Orthorhombic Y2GaTe from first principles

The starting structure is a calculated one from the Alexandria database (agm005748043).

Method
Our DFT code relaxed the cell in r2SCAN, with our DFT code's soft PAW datasets, plane waves to 500 eV, Gaussian smearing of 0.1 eV. That geometry also served for the hybrid HSE06 (our DFT code). A copy was also relaxed with PBEsol (our DFT code) and the machine-learned potential PET-OMat-S.

Computing times, on virtual CPUs of a shared AMD EPYC server
Method | k-points | One run
r2SCAN (our DFT code) | 10×9×9 | 79 s on 2 CPUs
r2SCAN (VASP) | 10×9×9 | not given
PBEsol (our DFT code) | 10×9×9 | 1.8 min on 1 CPU
MS-PBEl (VASP) | 10×9×9 | not given
r2SCAN+SOC (our DFT code) | 10×9×9 | 66 s on 6 CPUs
HSE06 (our DFT code) | 10×9×9 | 60 s on 16 CPUs
HISS (our DFT code) | 10×9×9 | 50 s on 16 CPUs
PET-OMat-S | n/a | under 1 s on 1 CPU
One run is the wall time to compute the 8-atom cell from scratch, at fixed geometry with those k-points, plus any analysis of its bands, orbitals and charges, which differs between methods.

HSE06 tends to make a metal's bands too wide and its moments too large, so a GGA is often nearer to measurement. The density of states is a broadened average over interpolated bands, and can be 20% or more from the value at the Fermi level itself.

Structure
The crystal is orthorhombic (Cmcm). Its primitive cell in extended XYZ format, in Å:
8
Lattice="0 0 -4.1725 -4.3668 0 0 -2.1834 11.6454 0" pbc="T T T"
Ga -4.367 10.776 -3.129
Ga -2.183 0.869 -1.043
Y -4.367 1.425 -3.129
Y -2.183 10.221 -1.043
Y -4.367 7.773 -3.129
Y -2.183 3.872 -1.043
Te -4.367 4.512 -3.129
Te -2.183 7.133 -1.043

Stability
At 0 K, PBEsol finds no imaginary vibration at the zone centre.

Properties
Property | Method and value
Formation energy (eV/atom) | r2SCAN gives −1.209, PBEsol gives −1.086, PET-OMat-S gives −1.051
Volume per atom (Å³) | r2SCAN gives 26.52, PBEsol gives 25.47, PET-OMat-S gives 26.60
Bulk modulus (GPa) | PBEsol gives 70, PET-OMat-S gives 62
Density of states at E_F (states/eV per atom) | r2SCAN gives 0.60, HSE06 gives 0.49, PBEsol gives 0.66
Shear modulus (GPa) | PBEsol gives 42, PET-OMat-S gives 38
Debye temperature from elasticity (K) | PBEsol gives 296, PET-OMat-S gives 280
Highest phonon at Γ (cm⁻¹) | PBEsol gives 187, PET-OMat-S gives 172

It has no band gap in r2SCAN, and the states at the Fermi level are mainly Y d. It has none in HSE06 or HISS either.